Relaxed structures: MgScRh4

In MgScRh4, one Mg atom in 4 was replaced by Li or Cd. All runs used one cell of 24 atoms, in which the atoms and the lattice relaxed.

MgScRh4 (F-43m), relaxed in BEEF-vdW (VASP):
{"group": "F-43m", "cell": {"a": 7.354}, "sites": [["Mg", "4c", 0.25, 0.25, 0.25], ["Rh", "16e", 0.1249, 0.1249, 0.6249], ["Sc", "4a", 0, 0, 0]]}

Li substituting for Mg in MgScRh4 (F-43m), 1 in 4, relaxed in r2SCAN (VASP):
{"group": "P-43m", "cell": {"a": 7.262}, "sites": [["Li", "1a", 0, 0, 0], ["Mg", "3c", 0, 0.5, 0.5], ["Rh", "4e", 0.3753, 0.3753, 0.3753], ["Rh", "12i", 0.1259, 0.1259, 0.3756], ["Sc", "4e", 0.245, 0.245, 0.755]]}

Li substituting for Mg in MgScRh4 (F-43m), 1 in 4, relaxed in PBEsol (GPAW):
{"group": "P-43m", "cell": {"a": 7.237}, "sites": [["Li", "1a", 0, 0, 0], ["Mg", "3c", 0, 0.5, 0.5], ["Rh", "4e", 0.3753, 0.3753, 0.3753], ["Rh", "12i", 0.1256, 0.1256, 0.3754], ["Sc", "4e", 0.2452, 0.2452, 0.7548]]}

Li substituting for Mg in MgScRh4 (F-43m), 1 in 4, relaxed in BEEF-vdW (VASP):
{"group": "P-43m", "cell": {"a": 7.345}, "sites": [["Li", "1a", 0, 0, 0], ["Mg", "3c", 0, 0.5, 0.5], ["Rh", "4e", 0.3753, 0.3753, 0.3753], ["Rh", "12i", 0.1257, 0.1257, 0.3755], ["Sc", "4e", 0.2451, 0.2451, 0.7549]]}

Cd substituting for Mg in MgScRh4 (F-43m), 1 in 4, relaxed in r2SCAN (VASP):
{"group": "P-43m", "cell": {"a": 7.28}, "sites": [["Cd", "1a", 0, 0, 0], ["Mg", "3c", 0, 0.5, 0.5], ["Rh", "4e", 0.3751, 0.3751, 0.3751], ["Rh", "12i", 0.126, 0.126, 0.3761], ["Sc", "4e", 0.2491, 0.2491, 0.7509]]}

Cd substituting for Mg in MgScRh4 (F-43m), 1 in 4, relaxed in PBEsol (GPAW):
{"group": "P-43m", "cell": {"a": 7.251}, "sites": [["Cd", "1a", 0, 0, 0], ["Mg", "3c", 0, 0.5, 0.5], ["Rh", "4e", 0.3751, 0.3751, 0.3751], ["Rh", "12i", 0.1256, 0.1256, 0.3757], ["Sc", "4e", 0.2486, 0.2486, 0.7514]]}

Cd substituting for Mg in MgScRh4 (F-43m), 1 in 4, relaxed in BEEF-vdW (VASP):
{"group": "P-43m", "cell": {"a": 7.363}, "sites": [["Cd", "1a", 0, 0, 0], ["Mg", "3c", 0, 0.5, 0.5], ["Rh", "4e", 0.3751, 0.3751, 0.3751], ["Rh", "12i", 0.126, 0.126, 0.3765], ["Sc", "4e", 0.2492, 0.2492, 0.7508]]}
